Relaxed structures: CaZnPtGe2

Films of CaZnPtGe2 with (100) faces were cut to different thicknesses. Each has the bulk's composition, and bare surfaces. The in-plane lattice was held at the bulk's, and all atoms relaxed.

CaZnPtGe2 (I-4m2), relaxed in r2SCAN+SOC:
{"group": "I-4m2", "cell": {"a": 4.176, "c": 10.622}, "sites": [["Ca", "2a", 0, 0, 0], ["Ge", "4e", 0, 0, 0.3836], ["Pt", "2c", 0, 0.5, 0.25], ["Zn", "2d", 0, 0.5, 0.75]]}

The (100) surface of CaZnPtGe2 (I-4m2), 4.2 Å film, relaxed in r2SCAN:
10
Lattice="4.1838 0 0 0 10.6085 0 0 0 15.0776" pbc="T T F"
Ge 2.092 9.737 5.77
Zn 0 8.39 5.892
Ca 2.092 4.673 6.795
Ge 2.092 1.341 7.013
Pt 2.092 7.685 7.327
Pt 0 2.381 7.75
Ge 0 6.645 8.065
Ca 0 9.977 8.283
Zn 2.092 3.085 9.185
Ge 0 4.432 9.307

The (100) surface of CaZnPtGe2 (I-4m2), 4.2 Å film, relaxed in PBEsol:
10
Lattice="4.155 0 0 0 10.5826 0 0 0 15.0776" pbc="T T F"
Ge 2.078 9.699 5.763
Zn 0 8.337 5.911
Ca 2.078 4.684 6.822
Ge 2.078 1.347 6.976
Pt 2.078 7.681 7.356
Pt 0 2.39 7.721
Ge 0 6.638 8.102
Ca 0 9.976 8.256
Zn 2.078 3.046 9.167
Ge 0 4.408 9.314

The (100) surface of CaZnPtGe2 (I-4m2), 4.2 Å film, relaxed in r2SCAN+SOC:
10
Lattice="4.1762 0 0 0 10.6222 0 0 0 15.0776" pbc="T T F"
Ge 2.088 9.746 5.772
Zn 0 8.393 5.896
Ca 2.088 4.682 6.798
Ge 2.088 1.348 7.008
Pt 2.088 7.698 7.329
Pt 0 2.387 7.749
Ge 0 6.659 8.07
Ca 0 9.994 8.279
Zn 2.088 3.082 9.181
Ge 0 4.435 9.305

The (100) surface of CaZnPtGe2 (I-4m2), 6.2 Å film, relaxed in r2SCAN:
15
Lattice="4.1838 0 0 0 10.6085 0 0 0 17.1551" pbc="T T F"
Ge 2.092 1.316 6.142
Ge 2.092 9.415 6.31
Ca 2.092 5.048 6.595
Zn 0 8.212 6.603
Pt 0 2.486 6.725
Ca 0 0.05 8.578
Zn 2.092 2.518 8.578
Ge 0 4.091 8.578
Ge 0 6.628 8.578
Pt 2.092 8.018 8.578
Pt 0 2.486 10.43
Ca 2.092 5.048 10.56
Zn 0 8.212 10.552
Ge 2.092 9.415 10.845
Ge 2.092 1.316 11.013

The (100) surface of CaZnPtGe2 (I-4m2), 6.2 Å film, relaxed in PBEsol:
15
Lattice="4.155 0 0 0 10.5826 0 0 0 17.1551" pbc="T T F"
Ge 2.078 1.323 6.128
Ge 2.078 9.394 6.322
Ca 2.078 5.031 6.607
Zn 0 8.175 6.606
Pt 0 2.484 6.736
Ca 0 0.047 8.578
Zn 2.078 2.496 8.578
Ge 0 4.088 8.578
Ge 0 6.615 8.578
Pt 2.078 8.018 8.578
Pt 0 2.484 10.419
Ca 2.078 5.031 10.549
Zn 0 8.175 10.549
Ge 2.078 9.394 10.833
Ge 2.078 1.323 11.027

The (100) surface of CaZnPtGe2 (I-4m2), 6.2 Å film, relaxed in r2SCAN+SOC:
15
Lattice="4.1762 0 0 0 10.6222 0 0 0 17.1551" pbc="T T F"
Ge 2.088 1.323 6.143
Ge 2.088 9.43 6.304
Ca 2.088 5.04 6.589
Zn 0 8.225 6.624
Pt 0 2.495 6.724
Ca 0 0.054 8.578
Zn 2.088 2.514 8.578
Ge 0 4.093 8.578
Ge 0 6.63 8.578
Pt 2.088 8.036 8.578
Pt 0 2.495 10.431
Zn 0 8.225 10.532
Ca 2.088 5.04 10.567
Ge 2.088 9.43 10.851
Ge 2.088 1.323 11.013

The (100) surface of CaZnPtGe2 (I-4m2), 8.3 Å film, relaxed in r2SCAN:
20
Lattice="4.1838 0 0 0 10.6085 0 0 0 19.2327" pbc="T T F"
Ge 2.092 9.584 5.966
Ge 2.092 1.476 6.191
Zn 0 8.452 6.509
Ca 2.092 4.86 6.782
Pt 0 2.523 6.901
Pt 2.092 7.871 7.941
Ge 0 6.498 8.426
Ca 0 0.063 8.551
Zn 2.092 2.48 8.672
Ge 0 3.93 8.965
Ge 2.092 9.235 10.268
Zn 0 7.785 10.56
Ca 2.092 5.367 10.682
Ge 2.092 1.193 10.806
Pt 0 2.566 11.292
Pt 2.092 7.827 12.332
Ca 0 10.164 12.451
Zn 2.092 3.148 12.724
Ge 0 6.78 13.042
Ge 0 4.28 13.267

The (100) surface of CaZnPtGe2 (I-4m2), 8.3 Å film, relaxed in PBEsol:
20
Lattice="4.155 0 0 0 10.5826 0 0 0 19.2327" pbc="T T F"
Ge 2.078 9.556 5.974
Ge 2.078 1.477 6.198
Zn 0 8.415 6.533
Ca 2.078 4.843 6.811
Pt 0 2.533 6.917
Pt 2.078 7.87 7.982
Ge 0 6.475 8.426
Ca 0 0.07 8.549
Zn 2.078 2.462 8.676
Ge 0 3.92 8.989
Ge 2.078 9.212 10.244
Zn 0 7.753 10.556
Ca 2.078 5.362 10.684
Ge 2.078 1.183 10.806
Pt 0 2.579 11.251
Pt 2.078 7.824 12.316
Ca 0 10.134 12.421
Zn 2.078 3.124 12.7
Ge 0 6.768 13.035
Ge 0 4.265 13.259

The (100) surface of CaZnPtGe2 (I-4m2), 8.3 Å film, relaxed in r2SCAN+SOC:
20
Lattice="4.1762 0 0 0 10.6222 0 0 0 19.2327" pbc="T T F"
Ge 2.088 9.591 5.953
Ge 2.088 1.475 6.2
Zn 0 8.456 6.511
Ca 2.088 4.867 6.779
Pt 0 2.528 6.905
Pt 2.088 7.889 7.941
Ge 0 6.512 8.429
Ca 0 0.06 8.547
Zn 2.088 2.485 8.669
Ge 0 3.938 8.963
Ge 2.088 9.249 10.27
Zn 0 7.796 10.563
Ca 2.088 5.371 10.686
Ge 2.088 1.201 10.804
Pt 0 2.578 11.292
Pt 2.088 7.839 12.327
Ca 0 10.178 12.453
Zn 2.088 3.144 12.722
Ge 0 6.786 13.033
Ge 0 4.28 13.279
